Relaxed structures: ScZn2

Biaxial strain was applied to ScZn2 in the (0001) plane. Positive strain is tensile. The atoms and the rest of the lattice relaxed, so that the only stress is the imposed one.

ScZn2 (P6/mmm), relaxed in HSE06 (our DFT code):
{"group": "P6/mmm", "cell": {"a": 4.371, "c": 3.197}, "sites": [["Sc", "1b", 0, 0, 0.5], ["Zn", "2c", "1/3", "2/3", 0]]}

ScZn2 (P6/mmm), -1% biaxial strain in the (0001) plane, relaxed in r2SCAN (our DFT code):
{"group": "P6/mmm", "cell": {"a": 4.264, "c": 3.217}, "sites": [["Sc", "1b", 0, 0, 0.5], ["Zn", "2c", "1/3", "2/3", 0]]}

ScZn2 (P6/mmm), -1% biaxial strain in the (0001) plane, relaxed in PBEsol (GPAW):
{"group": "P6/mmm", "cell": {"a": 4.246, "c": 3.159}, "sites": [["Sc", "1b", 0, 0, 0.5], ["Zn", "2c", "1/3", "2/3", 0]]}

ScZn2 (P6/mmm), -1% biaxial strain in the (0001) plane, relaxed in OFR2 (VASP):
{"group": "P6/mmm", "cell": {"a": 4.238, "c": 3.2}, "sites": [["Sc", "1b", 0, 0, 0.5], ["Zn", "2c", "1/3", "2/3", 0]]}

ScZn2 (P6/mmm), -1% biaxial strain in the (0001) plane, relaxed in HSE06 (our DFT code):
{"group": "P6/mmm", "cell": {"a": 4.327, "c": 3.211}, "sites": [["Sc", "1b", 0, 0, 0.5], ["Zn", "2c", "1/3", "2/3", 0]]}

ScZn2 (P6/mmm), -1% biaxial strain in the (0001) plane, relaxed in LDA (SIESTA):
{"group": "P6/mmm", "cell": {"a": 4.177, "c": 3.101}, "sites": [["Sc", "1b", 0, 0, 0.5], ["Zn", "2c", "1/3", "2/3", 0]]}

ScZn2 (P6/mmm), -2% biaxial strain in the (0001) plane, relaxed in r2SCAN (our DFT code):
{"group": "P6/mmm", "cell": {"a": 4.221, "c": 3.243}, "sites": [["Sc", "1b", 0, 0, 0.5], ["Zn", "2c", "1/3", "2/3", 0]]}

ScZn2 (P6/mmm), -2% biaxial strain in the (0001) plane, relaxed in PBEsol (GPAW):
{"group": "P6/mmm", "cell": {"a": 4.203, "c": 3.187}, "sites": [["Sc", "1b", 0, 0, 0.5], ["Zn", "2c", "1/3", "2/3", 0]]}

ScZn2 (P6/mmm), -2% biaxial strain in the (0001) plane, relaxed in OFR2 (VASP):
{"group": "P6/mmm", "cell": {"a": 4.195, "c": 3.23}, "sites": [["Sc", "1b", 0, 0, 0.5], ["Zn", "2c", "1/3", "2/3", 0]]}

ScZn2 (P6/mmm), -2% biaxial strain in the (0001) plane, relaxed in HSE06 (our DFT code):
{"group": "P6/mmm", "cell": {"a": 4.283, "c": 3.227}, "sites": [["Sc", "1b", 0, 0, 0.5], ["Zn", "2c", "1/3", "2/3", 0]]}

ScZn2 (P6/mmm), -2% biaxial strain in the (0001) plane, relaxed in LDA (SIESTA):
{"group": "P6/mmm", "cell": {"a": 4.135, "c": 3.139}, "sites": [["Sc", "1b", 0, 0, 0.5], ["Zn", "2c", "1/3", "2/3", 0]]}

ScZn2 (P6/mmm), -3% biaxial strain in the (0001) plane, relaxed in r2SCAN (our DFT code):
{"group": "P6/mmm", "cell": {"a": 4.178, "c": 3.269}, "sites": [["Sc", "1b", 0, 0, 0.5], ["Zn", "2c", "1/3", "2/3", 0]]}

ScZn2 (P6/mmm), -3% biaxial strain in the (0001) plane, relaxed in PBEsol (GPAW):
{"group": "P6/mmm", "cell": {"a": 4.16, "c": 3.215}, "sites": [["Sc", "1b", 0, 0, 0.5], ["Zn", "2c", "1/3", "2/3", 0]]}

ScZn2 (P6/mmm), -3% biaxial strain in the (0001) plane, relaxed in LDA (VASP):
{"group": "P6/mmm", "cell": {"a": 4.114, "c": 3.182}, "sites": [["Sc", "1b", 0, 0, 0.5], ["Zn", "2c", "1/3", "2/3", 0]]}

ScZn2 (P6/mmm), -3% biaxial strain in the (0001) plane, relaxed in OFR2 (VASP):
{"group": "P6/mmm", "cell": {"a": 4.153, "c": 3.258}, "sites": [["Sc", "1b", 0, 0, 0.5], ["Zn", "2c", "1/3", "2/3", 0]]}

ScZn2 (P6/mmm), -3% biaxial strain in the (0001) plane, relaxed in HSE06 (our DFT code):
{"group": "P6/mmm", "cell": {"a": 4.239, "c": 3.249}, "sites": [["Sc", "1b", 0, 0, 0.5], ["Zn", "2c", "1/3", "2/3", 0]]}

ScZn2 (P6/mmm), -3% biaxial strain in the (0001) plane, other dimensions held, relaxed in r2SCAN (our DFT code):
{"group": "P6/mmm", "cell": {"a": 4.178, "c": 3.193}, "sites": [["Sc", "1b", 0, 0, 0.5], ["Zn", "2c", "1/3", "2/3", 0]]}

ScZn2 (P6/mmm), -3% biaxial strain in the (0001) plane, other dimensions held, relaxed in PBEsol (GPAW):
{"group": "P6/mmm", "cell": {"a": 4.16, "c": 3.133}, "sites": [["Sc", "1b", 0, 0, 0.5], ["Zn", "2c", "1/3", "2/3", 0]]}

ScZn2 (P6/mmm), -3% biaxial strain in the (0001) plane, other dimensions held, relaxed in OFR2 (VASP):
{"group": "P6/mmm", "cell": {"a": 4.153, "c": 3.162}, "sites": [["Sc", "1b", 0, 0, 0.5], ["Zn", "2c", "1/3", "2/3", 0]]}

ScZn2 (P6/mmm), -3% biaxial strain in the (0001) plane, other dimensions held, relaxed in HSE06 (our DFT code):
{"group": "P6/mmm", "cell": {"a": 4.239, "c": 3.197}, "sites": [["Sc", "1b", 0, 0, 0.5], ["Zn", "2c", "1/3", "2/3", 0]]}

ScZn2 (P6/mmm), -3% biaxial strain in the (0001) plane, other dimensions held, relaxed in LDA (SIESTA):
{"group": "P6/mmm", "cell": {"a": 4.093, "c": 3.067}, "sites": [["Sc", "1b", 0, 0, 0.5], ["Zn", "2c", "1/3", "2/3", 0]]}
